Relaxed structures: CaPd2GaGe

Films of CaPd2GaGe with (100) faces were cut to different thicknesses. Each has the bulk's composition, and bare surfaces. Indices refer to the conventional cell of the ordered crystal (P4/nmm). The in-plane lattice was held at the bulk's, and all atoms relaxed.

CaPd2GaGe (P4/nmm), relaxed in PBEsol:
{"group": "P4/nmm", "origin": 2, "cell": {"a": 4.138, "c": 10.676}, "sites": [["Ca", "2c", 0.25, 0.25, 0.7513], ["Ga", "2b", 0.25, 0.75, 0.5], ["Ge", "2c", 0.25, 0.25, 0.1315], ["Pd", "2a", 0.25, 0.75, 0], ["Pd", "2c", 0.25, 0.25, 0.3612]]}

The (100) surface of CaPd2GaGe (P4/nmm), 4.2 Å film, relaxed in r2SCAN:
10
Lattice="4.1768 0 0 0 10.6945 0 0 0 15.0766" pbc="T T F"
Ge 0 1.218 6.227
Pd 2.088 0.066 6.644
Pd 0 3.673 6.686
Ga 2.088 5.144 6.7
Ca 0 8.315 6.694
Ca 2.088 2.379 8.383
Ga 0 5.55 8.377
Pd 2.088 7.022 8.391
Pd 0 10.629 8.433
Ge 2.088 9.476 8.85

The (100) surface of CaPd2GaGe (P4/nmm), 4.2 Å film, relaxed in PBEsol:
10
Lattice="4.1375 0 0 0 10.6792 0 0 0 15.0766" pbc="T T F"
Ge 0 1.225 6.214
Pd 2.069 0.048 6.642
Ga 2.069 5.067 6.722
Ca 0 8.364 6.665
Pd 0 3.635 6.763
Pd 2.069 7.044 8.314
Ca 2.069 2.315 8.412
Ga 0 5.612 8.355
Pd 0 10.631 8.434
Ge 2.069 9.454 8.862

The (100) surface of CaPd2GaGe (P4/nmm), 6.2 Å film, relaxed in r2SCAN:
15
Lattice="4.1768 0 0 0 10.6945 0 0 0 17.1533" pbc="T T F"
Ge 0 1.323 6.351
Pd 0 3.827 6.506
Ga 2.088 5.263 6.596
Ca 0 8.119 6.646
Pd 2.088 0.141 6.665
Pd 0 0.032 8.577
Ca 2.088 2.597 8.577
Ga 0 5.274 8.577
Pd 2.088 6.868 8.577
Ge 2.088 9.319 8.577
Pd 2.088 0.141 10.488
Ca 0 8.119 10.507
Pd 0 3.827 10.648
Ga 2.088 5.263 10.557
Ge 0 1.323 10.802

The (100) surface of CaPd2GaGe (P4/nmm), 6.2 Å film, relaxed in PBEsol:
15
Lattice="4.1375 0 0 0 10.6792 0 0 0 17.1533" pbc="T T F"
Ge 0 1.336 6.349
Pd 0 3.812 6.528
Ga 2.069 5.236 6.606
Pd 2.069 0.132 6.666
Ca 0 8.122 6.662
Pd 0 0.037 8.577
Ca 2.069 2.581 8.577
Ga 0 5.282 8.577
Pd 2.069 6.866 8.577
Ge 2.069 9.308 8.577
Pd 2.069 0.132 10.487
Ga 2.069 5.236 10.547
Ca 0 8.122 10.491
Pd 0 3.812 10.625
Ge 0 1.336 10.804

The (100) surface of CaPd2GaGe (P4/nmm), 8.3 Å film, relaxed in r2SCAN:
20
Lattice="4.1768 0 0 0 10.6945 0 0 0 19.2299" pbc="T T F"
Ge 0 1.26 6.314
Pd 0 3.768 6.544
Ga 2.088 5.194 6.559
Pd 2.088 0.089 6.714
Ca 0 8.192 6.657
Ca 2.088 2.611 8.502
Pd 2.088 6.81 8.48
Ga 0 5.315 8.604
Ge 2.088 9.25 8.644
Pd 0 10.674 8.592
Pd 2.088 0.02 10.638
Ge 0 1.444 10.586
Ga 2.088 5.38 10.626
Ca 0 8.084 10.728
Pd 0 3.885 10.75
Pd 0 10.606 12.516
Ca 2.088 2.502 12.572
Ga 0 5.501 12.671
Pd 2.088 6.927 12.686
Ge 2.088 9.435 12.916

The (100) surface of CaPd2GaGe (P4/nmm), 8.3 Å film, relaxed in PBEsol:
20
Lattice="4.1375 0 0 0 10.6792 0 0 0 19.2299" pbc="T T F"
Ge 0 1.258 6.338
Pd 0 3.738 6.566
Ga 2.069 5.161 6.571
Pd 2.069 0.07 6.741
Ca 0 8.188 6.684
Ca 2.069 2.602 8.512
Pd 2.069 6.795 8.478
Ga 0 5.296 8.606
Pd 0 10.648 8.607
Ge 2.069 9.221 8.664
Pd 2.069 0.031 10.623
Ge 0 1.458 10.566
Ga 2.069 5.383 10.624
Ca 0 8.077 10.718
Pd 0 3.884 10.752
Ca 2.069 2.491 12.546
Pd 0 10.609 12.489
Ga 0 5.519 12.659
Pd 2.069 6.941 12.664
Ge 2.069 9.421 12.892
